Relaxed structures: ZrNb3C2N2

One point defect at a time was put into ZrNb3C2N2: C vacancy (next to 3 Nb and 3 Zr); N vacancy (next to 6 Nb); H interstitial. The perfect cell has 32 atoms. Its lattice was held, and the atoms relaxed.

ZrNb3C2N2 (P3m1), relaxed in r2SCAN (VASP):
{"group": "P3m1", "cell": {"a": 3.085, "c": 10.949}, "sites": [["C", "1b", "1/3", "2/3", 0.0015], ["C", "1b", "1/3", "2/3", 0.4933], ["N", "1b", "1/3", "2/3", 0.2489], ["N", "1b", "1/3", "2/3", 0.7553], ["Nb", "1a", 0, 0, 0.1221], ["Nb", "1c", "2/3", "1/3", 0.3773], ["Nb", "1c", "2/3", "1/3", 0.8796], ["Zr", "1a", 0, 0, 0.6221]]}

A neutral C vacancy (next to 3 Nb and 3 Zr) in ZrNb3C2N2 (P3m1), 32-atom cell, relaxed in r2SCAN (VASP):
{"group": "P3m1", "cell": {"a": 6.17, "c": 10.949}, "sites": [["C", "1a", 0, 0, 0.9987], ["C", "3d", 0, 0.5, 0.9987], ["C", "3d", 0.0006, 0.5003, 0.5069], ["N", "1a", 0, 0, 0.2497], ["N", "1a", 0, 0, 0.7458], ["N", "3d", 0.0015, 0.5007, 0.7511], ["N", "3d", 0.5003, 0.0007, 0.2447], ["Nb", "1b", "1/3", "2/3", 0.8794], ["Nb", "1c", "2/3", "1/3", 0.1189], ["Nb", "1c", "2/3", "1/3", 0.6206], ["Nb", "3d", 0.1668, 0.3335, 0.122], ["Nb", "3d", 0.1688, 0.3377, 0.6257], ["Nb", "3d", 0.3332, 0.1666, 0.877], ["Zr", "1b", "1/3", "2/3", 0.3805], ["Zr", "3d", 0.3389, 0.1694, 0.3737]]}

A neutral C vacancy (next to 3 Nb and 3 Zr) in ZrNb3C2N2 (P3m1), 32-atom cell, relaxed in PBEsol (Quantum ESPRESSO):
{"group": "P3m1", "cell": {"a": 6.13, "c": 10.839}, "sites": [["C", "1a", 0, 0, 0.9985], ["C", "3d", 0.0006, 0.5003, 0.5071], ["C", "3d", 0.5, 0, 0.9986], ["N", "1a", 0, 0, 0.249], ["N", "1a", 0, 0, 0.7457], ["N", "3d", 0.0017, 0.5009, 0.7514], ["N", "3d", 0.5004, 0.0009, 0.2441], ["Nb", "1b", "1/3", "2/3", 0.8789], ["Nb", "1c", "2/3", "1/3", 0.1193], ["Nb", "1c", "2/3", "1/3", 0.6216], ["Nb", "3d", 0.1666, 0.3332, 0.1224], ["Nb", "3d", 0.1689, 0.3378, 0.6268], ["Nb", "3d", 0.3331, 0.1665, 0.8764], ["Zr", "1b", "1/3", "2/3", 0.3797], ["Zr", "3d", 0.3387, 0.1693, 0.3733]]}

A neutral N vacancy (next to 6 Nb) in ZrNb3C2N2 (P3m1), 32-atom cell, relaxed in r2SCAN (VASP):
{"group": "P3m1", "cell": {"a": 6.17, "c": 10.949}, "sites": [["C", "1a", 0, 0, 0.5166], ["C", "1a", 0, 0, 0.9918], ["C", "3d", 0.0014, 0.5007, 0.5074], ["C", "3d", 0.5004, 0.0007, 0.9978], ["N", "1a", 0, 0, 0.2452], ["N", "3d", 0.0001, 0.5001, 0.7511], ["N", "3d", 0.5004, 0.0007, 0.2443], ["Nb", "1b", "1/3", "2/3", 0.877], ["Nb", "1c", "2/3", "1/3", 0.1204], ["Nb", "1c", "2/3", "1/3", 0.6241], ["Nb", "3d", 0.1651, 0.3302, 0.1193], ["Nb", "3d", 0.169, 0.338, 0.6241], ["Nb", "3d", 0.3367, 0.1683, 0.8766], ["Zr", "1b", "1/3", "2/3", 0.3758], ["Zr", "3d", 0.3324, 0.1662, 0.3786]]}

A neutral N vacancy (next to 6 Nb) in ZrNb3C2N2 (P3m1), 32-atom cell, relaxed in PBEsol (Quantum ESPRESSO):
{"group": "P3m1", "cell": {"a": 6.13, "c": 10.839}, "sites": [["C", "1a", 0, 0, 0.5163], ["C", "1a", 0, 0, 0.9916], ["C", "3d", 0.0018, 0.5009, 0.5076], ["C", "3d", 0.5005, 0.001, 0.9978], ["N", "1a", 0, 0, 0.2441], ["N", "3d", 0.5, 0, 0.7515], ["N", "3d", 0.5003, 0.0006, 0.2435], ["Nb", "1b", "1/3", "2/3", 0.8763], ["Nb", "1c", "2/3", "1/3", 0.121], ["Nb", "1c", "2/3", "1/3", 0.6251], ["Nb", "3d", 0.1653, 0.3305, 0.1196], ["Nb", "3d", 0.1688, 0.3376, 0.6249], ["Nb", "3d", 0.3369, 0.1685, 0.8764], ["Zr", "1b", "1/3", "2/3", 0.3755], ["Zr", "3d", 0.3323, 0.1661, 0.378]]}

A neutral H interstitial in ZrNb3C2N2 (P3m1), 32-atom cell, relaxed in r2SCAN (VASP):
{"group": "P3m1", "cell": {"a": 6.17, "c": 10.949}, "sites": [["C", "1b", "1/3", "2/3", 0.508], ["C", "1b", "1/3", "2/3", 0.9968], ["C", "3d", 0.3333, 0.1666, 0.5064], ["C", "3d", 0.3335, 0.1668, 0.9957], ["H", "1a", 0, 0, 0.3683], ["N", "1b", "1/3", "2/3", 0.2432], ["N", "1b", "1/3", "2/3", 0.7507], ["N", "3d", 0.3358, 0.1679, 0.7504], ["N", "3d", 0.3382, 0.1691, 0.2401], ["Nb", "1a", 0, 0, 0.1167], ["Nb", "1a", 0, 0, 0.6257], ["Nb", "1c", "2/3", "1/3", 0.876], ["Nb", "3d", 0.0003, 0.5001, 0.6217], ["Nb", "3d", 0.1669, 0.3338, 0.8759], ["Nb", "3d", 0.5002, 0.0005, 0.1175], ["Zr", "1c", "2/3", "1/3", 0.3769], ["Zr", "3d", 0.1669, 0.3337, 0.3751]]}

A neutral H interstitial in ZrNb3C2N2 (P3m1), 32-atom cell, relaxed in PBEsol (Quantum ESPRESSO):
{"group": "P3m1", "cell": {"a": 6.13, "c": 10.839}, "sites": [["C", "1b", "1/3", "2/3", 0.508], ["C", "1b", "1/3", "2/3", 0.9964], ["C", "3d", 0.3333, 0.1667, 0.5065], ["C", "3d", 0.3336, 0.1668, 0.9956], ["H", "1a", 0, 0, 0.3715], ["N", "1b", "1/3", "2/3", 0.242], ["N", "1b", "1/3", "2/3", 0.7506], ["N", "3d", 0.3356, 0.1678, 0.7504], ["N", "3d", 0.3366, 0.1683, 0.2398], ["Nb", "1a", 0, 0, 0.1173], ["Nb", "1a", 0, 0, 0.6262], ["Nb", "1c", "2/3", "1/3", 0.8752], ["Nb", "3d", 0.1668, 0.3335, 0.8752], ["Nb", "3d", 0.5, 0, 0.6226], ["Nb", "3d", 0.5002, 0.0005, 0.1179], ["Zr", "1c", "2/3", "1/3", 0.3758], ["Zr", "3d", 0.1674, 0.3348, 0.3745]]}
